Relaxed structures: BAs

Biaxial strain was applied to BAs in the (10-10) plane. Positive strain is tensile. The atoms and the rest of the lattice relaxed, so that the only stress is the imposed one.

BAs (P63mc), relaxed in PBEsol+D3 (GPAW):
{"group": "P6_3mc", "cell": {"a": 3.345, "c": 5.545}, "sites": [["As", "2b", "1/3", "2/3", 0.3741], ["B", "2b", "1/3", "2/3", 0.0003]]}

BAs (P63mc), relaxed in BEEF-vdW (VASP):
{"group": "P6_3mc", "cell": {"a": 3.396, "c": 5.623}, "sites": [["As", "2b", "1/3", "2/3", 0.3743], ["B", "2b", "1/3", "2/3", 0.0001]]}

BAs (P63mc), -0.5% biaxial strain in the (10-10) plane, relaxed in r2SCAN (VASP):
{"group": "Cmc2_1", "cell": {"a": 3.351, "b": 5.839, "c": 5.55}, "sites": [["As", "4a", 0, 0.3336, 0.6256], ["B", "4a", 0, 0.3335, 0]]}

BAs (P63mc), -0.5% biaxial strain in the (10-10) plane, relaxed in PBEsol (VASP):
{"group": "Cmc2_1", "cell": {"a": 3.345, "b": 5.83, "c": 5.537}, "sites": [["As", "4a", 0, 0.3336, 0.6256], ["B", "4a", 0, 0.3336, 0]]}

BAs (P63mc), -0.5% biaxial strain in the (10-10) plane, relaxed in BEEF-vdW (VASP):
{"group": "Cmc2_1", "cell": {"a": 3.379, "b": 5.889, "c": 5.595}, "sites": [["As", "4a", 0, 0.3336, 0.6256], ["B", "4a", 0, 0.3335, 0]]}

BAs (P63mc), +0.5% biaxial strain in the (10-10) plane, relaxed in r2SCAN (VASP):
{"group": "Cmc2_1", "cell": {"a": 3.384, "b": 5.826, "c": 5.606}, "sites": [["As", "4a", 0, 0.3331, 0.8742], ["B", "4a", 0, 0.3332, 0.5002]]}

BAs (P63mc), +0.5% biaxial strain in the (10-10) plane, relaxed in PBEsol (VASP):
{"group": "Cmc2_1", "cell": {"a": 3.378, "b": 5.814, "c": 5.593}, "sites": [["As", "4a", 0, 0.3331, 0.8742], ["B", "4a", 0, 0.3331, 0.5002]]}

BAs (P63mc), +0.5% biaxial strain in the (10-10) plane, relaxed in BEEF-vdW (VASP):
{"group": "Cmc2_1", "cell": {"a": 3.413, "b": 5.875, "c": 5.651}, "sites": [["As", "4a", 0, 0.3331, 0.8742], ["B", "4a", 0, 0.3332, 0.5002]]}

BAs (P63mc), +1% biaxial strain in the (10-10) plane, relaxed in r2SCAN (VASP):
{"group": "Cmc2_1", "cell": {"a": 3.401, "b": 5.82, "c": 5.634}, "sites": [["As", "4a", 0, 0.3328, 0.6259], ["B", "4a", 0, 0.333, 0.9997]]}

BAs (P63mc), +1% biaxial strain in the (10-10) plane, relaxed in PBEsol (VASP):
{"group": "Cmc2_1", "cell": {"a": 3.395, "b": 5.807, "c": 5.62}, "sites": [["As", "4a", 0, 0.3328, 0.8741], ["B", "4a", 0, 0.3329, 0.5003]]}

BAs (P63mc), +1% biaxial strain in the (10-10) plane, relaxed in PBEsol+D3 (GPAW):
{"group": "Cmc2_1", "cell": {"a": 3.379, "b": 5.779, "c": 5.601}, "sites": [["As", "4a", 0, 0.3328, 0.8739], ["B", "4a", 0, 0.3329, 0.5005]]}

BAs (P63mc), +1% biaxial strain in the (10-10) plane, relaxed in BEEF-vdW (VASP):
{"group": "Cmc2_1", "cell": {"a": 3.43, "b": 5.869, "c": 5.679}, "sites": [["As", "4a", 0, 0.3328, 0.8741], ["B", "4a", 0, 0.333, 0.5003]]}

BAs (P63mc), +1% biaxial strain in the (10-10) plane, other dimensions held, relaxed in r2SCAN (VASP):
{"group": "Cmc2_1", "cell": {"a": 3.401, "b": 5.833, "c": 5.634}, "sites": [["As", "4a", 0, 0.3329, 0.6258], ["B", "4a", 0, 0.3331, 0.9998]]}

BAs (P63mc), +1% biaxial strain in the (10-10) plane, other dimensions held, relaxed in PBEsol (VASP):
{"group": "Cmc2_1", "cell": {"a": 3.395, "b": 5.822, "c": 5.62}, "sites": [["As", "4a", 0, 0.3329, 0.8741], ["B", "4a", 0, 0.333, 0.5003]]}

BAs (P63mc), +1% biaxial strain in the (10-10) plane, other dimensions held, relaxed in BEEF-vdW (VASP):
{"group": "Cmc2_1", "cell": {"a": 3.43, "b": 5.882, "c": 5.679}, "sites": [["As", "4a", 0, 0.3329, 0.8742], ["B", "4a", 0, 0.3331, 0.5002]]}
